Relaxed structures: Zn4SeTe3

In Zn4SeTe3, one Zn atom in 16 (next to 4 Te) was replaced by Ga or In. All runs used one cell of 32 atoms, in which the atoms and the lattice relaxed.

Zn4SeTe3 (Pmm2), relaxed in r2SCAN+rVV10:
{"group": "Pmm2", "cell": {"a": 4.227, "b": 8.458, "c": 5.955}, "sites": [["Se", "1a", 0, 0, 0.7506], ["Te", "1b", 0, 0.5, 0.749], ["Te", "2h", 0.5, 0.2423, 0.2497], ["Zn", "1c", 0.5, 0, 0.9743], ["Zn", "1d", 0.5, 0.5, 0.0082], ["Zn", "2g", 0, 0.2366, 0.5093]]}

Ga substituting for Zn (next to 4 Te) in Zn4SeTe3 (Pmm2), 1 in 16, relaxed in r2SCAN:
{"group": "Fmm2", "cell": {"a": 17.059, "b": 17.077, "c": 12.025}, "sites": [["Ga", "4a", 0, 0, 0.6286], ["Se", "16e", 0.2496, 0.1253, 0.5009], ["Te", "8c", 0, 0.1243, 0.9997], ["Te", "8c", 0, 0.1295, 0.4945], ["Te", "8d", 0.1284, 0, 0.2498], ["Te", "8d", 0.1335, 0, 0.7551], ["Te", "16e", 0.1289, 0.2495, 0.7494], ["Zn", "4a", 0, 0, 0.1292], ["Zn", "8b", 0.25, 0.25, 0.1125], ["Zn", "8c", 0, 0.2486, 0.1293], ["Zn", "8d", 0.2489, 0, 0.1114], ["Zn", "16e", 0.1321, 0.1262, 0.8814], ["Zn", "16e", 0.133, 0.1254, 0.3777]]}

Ga substituting for Zn (next to 4 Te) in Zn4SeTe3 (Pmm2), 1 in 16, relaxed in PBEsol:
{"group": "Fmm2", "cell": {"a": 16.916, "b": 16.963, "c": 11.939}, "sites": [["Ga", "4a", 0, 0, 0.6284], ["Se", "16e", 0.2498, 0.1253, 0.501], ["Te", "8c", 0, 0.1244, 0.9999], ["Te", "8c", 0, 0.1293, 0.495], ["Te", "8d", 0.1287, 0, 0.2498], ["Te", "8d", 0.133, 0, 0.7547], ["Te", "16e", 0.1289, 0.2497, 0.7496], ["Zn", "4a", 0, 0, 0.1294], ["Zn", "8b", 0.25, 0.25, 0.1121], ["Zn", "8c", 0, 0.2485, 0.1297], ["Zn", "8d", 0.2491, 0, 0.1105], ["Zn", "16e", 0.1317, 0.1263, 0.8812], ["Zn", "16e", 0.1332, 0.1252, 0.3778]]}

Ga substituting for Zn (next to 4 Te) in Zn4SeTe3 (Pmm2), 1 in 16, relaxed in r2SCAN+rVV10:
{"group": "Fmm2", "cell": {"a": 16.975, "b": 16.983, "c": 11.958}, "sites": [["Ga", "4a", 0, 0, 0.6291], ["Se", "16e", 0.2496, 0.1253, 0.501], ["Te", "8c", 0, 0.1244, 0.9997], ["Te", "8c", 0, 0.1293, 0.4945], ["Te", "8d", 0.1285, 0, 0.2497], ["Te", "8d", 0.1337, 0, 0.755], ["Te", "16e", 0.129, 0.2496, 0.7494], ["Zn", "4a", 0, 0, 0.1294], ["Zn", "8b", 0.25, 0.25, 0.1122], ["Zn", "8c", 0, 0.2487, 0.1296], ["Zn", "8d", 0.2488, 0, 0.1108], ["Zn", "16e", 0.132, 0.1263, 0.8815], ["Zn", "16e", 0.1331, 0.1253, 0.3779]]}

In substituting for Zn (next to 4 Te) in Zn4SeTe3 (Pmm2), 1 in 16, relaxed in r2SCAN:
{"group": "Fmm2", "cell": {"a": 17.149, "b": 17.152, "c": 12.061}, "sites": [["In", "4a", 0, 0, 0.6188], ["Se", "16e", 0.1258, 0.249, 0.7484], ["Te", "8c", 0, 0.1273, 0.0001], ["Te", "8c", 0, 0.1409, 0.4884], ["Te", "8d", 0.1235, 0, 0.2508], ["Te", "8d", 0.135, 0, 0.7616], ["Te", "16e", 0.2491, 0.129, 0.5016], ["Zn", "4a", 0, 0, 0.121], ["Zn", "8b", 0.25, 0.25, 0.1374], ["Zn", "8c", 0, 0.2466, 0.1392], ["Zn", "8d", 0.247, 0, 0.121], ["Zn", "16e", 0.1262, 0.134, 0.874], ["Zn", "16e", 0.1274, 0.1329, 0.3668]]}

In substituting for Zn (next to 4 Te) in Zn4SeTe3 (Pmm2), 1 in 16, relaxed in PBEsol:
{"group": "Fmm2", "cell": {"a": 16.986, "b": 17.046, "c": 11.973}, "sites": [["In", "4a", 0, 0, 0.63], ["Se", "16e", 0.2493, 0.1257, 0.5016], ["Te", "8c", 0, 0.1236, 0.9998], ["Te", "8c", 0, 0.1349, 0.4891], ["Te", "8d", 0.1277, 0, 0.25], ["Te", "8d", 0.1399, 0, 0.7611], ["Te", "16e", 0.1291, 0.2492, 0.7488], ["Zn", "4a", 0, 0, 0.1292], ["Zn", "8b", 0.25, 0.25, 0.1119], ["Zn", "8c", 0, 0.2469, 0.1298], ["Zn", "8d", 0.247, 0, 0.1097], ["Zn", "16e", 0.1324, 0.1276, 0.883], ["Zn", "16e", 0.1342, 0.1259, 0.376]]}

In substituting for Zn (next to 4 Te) in Zn4SeTe3 (Pmm2), 1 in 16, relaxed in r2SCAN+rVV10:
{"group": "Fmm2", "cell": {"a": 17.028, "b": 17.093, "c": 11.985}, "sites": [["In", "4a", 0, 0, 0.6148], ["Se", "16e", 0.126, 0.249, 0.7486], ["Te", "8c", 0, 0.1273, 0.0007], ["Te", "8c", 0, 0.1425, 0.4883], ["Te", "8d", 0.1237, 0, 0.2514], ["Te", "8d", 0.1337, 0, 0.7613], ["Te", "16e", 0.2493, 0.1289, 0.5018], ["Zn", "4a", 0, 0, 0.1209], ["Zn", "8b", 0.25, 0.25, 0.1371], ["Zn", "8c", 0, 0.2461, 0.1406], ["Zn", "8d", 0.2475, 0, 0.1211], ["Zn", "16e", 0.1258, 0.1339, 0.8737], ["Zn", "16e", 0.1277, 0.1329, 0.3667]]}
